Relaxed structures: Ge3As4

Biaxial strain was applied to Ge3As4 in the (001) plane. Positive strain is tensile. The atoms and the rest of the lattice relaxed, so that the only stress is the imposed one.

Ge3As4 (I-43d), relaxed in PBEsol (GPAW):
{"group": "I-43d", "cell": {"a": 8.519}, "sites": [["As", "16c", 0.0208, 0.0208, 0.0208], ["Ge", "12a", 0, 0.25, 0.375]]}

Ge3As4 (I-43d), -1.6% biaxial strain in the (001) plane, relaxed in PBEsol (GPAW):
{"group": "I-42d", "cell": {"a": 8.382, "c": 8.785}, "sites": [["As", "16e", 0.0262, 0.2291, 0.3595], ["Ge", "4a", 0, 0, 0], ["Ge", "8d", 0.124, 0.25, 0.625]]}

Ge3As4 (I-43d), -1.6% biaxial strain in the (001) plane, relaxed in r2SCAN (GPAW):
{"group": "I-42d", "cell": {"a": 8.522, "c": 8.837}, "sites": [["As", "16e", 0.016, 0.2369, 0.3653], ["Ge", "4a", 0, 0, 0], ["Ge", "8d", 0.1235, 0.25, 0.625]]}

Ge3As4 (I-43d), -0.8% biaxial strain in the (001) plane, relaxed in PBEsol (GPAW):
{"group": "I-42d", "cell": {"a": 8.451, "c": 8.701}, "sites": [["As", "16e", 0.0242, 0.23, 0.3586], ["Ge", "4a", 0, 0, 0], ["Ge", "8d", 0.126, 0.25, 0.625]]}

Ge3As4 (I-43d), -0.8% biaxial strain in the (001) plane, relaxed in r2SCAN (GPAW):
{"group": "I-42d", "cell": {"a": 8.591, "c": 8.752}, "sites": [["As", "16e", 0.0141, 0.2374, 0.3642], ["Ge", "4a", 0, 0, 0], ["Ge", "8d", 0.1242, 0.25, 0.625]]}

Ge3As4 (I-43d), +0.8% biaxial strain in the (001) plane, relaxed in PBEsol (GPAW):
{"group": "I-42d", "cell": {"a": 8.587, "c": 8.387}, "sites": [["As", "16e", 0.018, 0.2297, 0.3514], ["Ge", "4a", 0, 0, 0], ["Ge", "8d", 0.1255, 0.25, 0.625]]}

Ge3As4 (I-43d), +0.8% biaxial strain in the (001) plane, relaxed in r2SCAN (GPAW):
{"group": "I-42d", "cell": {"a": 8.73, "c": 8.56}, "sites": [["As", "16e", 0.0103, 0.2383, 0.3613], ["Ge", "4a", 0, 0, 0], ["Ge", "8d", 0.1259, 0.25, 0.625]]}

Ge3As4 (I-43d), +1.6% biaxial strain in the (001) plane, relaxed in PBEsol (GPAW):
{"group": "I-42d", "cell": {"a": 8.655, "c": 8.263}, "sites": [["As", "16e", 0.0155, 0.2299, 0.349], ["Ge", "4a", 0, 0, 0], ["Ge", "8d", 0.126, 0.25, 0.625]]}

Ge3As4 (I-43d), +1.6% biaxial strain in the (001) plane, relaxed in r2SCAN (GPAW):
{"group": "I-42d", "cell": {"a": 8.799, "c": 8.473}, "sites": [["As", "16e", 0.0085, 0.2388, 0.3599], ["Ge", "4a", 0, 0, 0], ["Ge", "8d", 0.1264, 0.25, 0.625]]}

Ge3As4 (I-43d), +1.6% biaxial strain in the (001) plane, other dimensions held, relaxed in PBEsol (GPAW):
{"group": "I-42d", "cell": {"a": 8.655, "c": 8.519}, "sites": [["As", "16e", 0.0165, 0.2337, 0.3569], ["Ge", "4a", 0, 0, 0], ["Ge", "8d", 0.1282, 0.25, 0.625]]}

Ge3As4 (I-43d), +1.6% biaxial strain in the (001) plane, other dimensions held, relaxed in r2SCAN (GPAW):
{"group": "I-42d", "cell": {"a": 8.799, "c": 8.661}, "sites": [["As", "16e", 0.0092, 0.2399, 0.3632], ["Ge", "4a", 0, 0, 0], ["Ge", "8d", 0.1258, 0.25, 0.625]]}
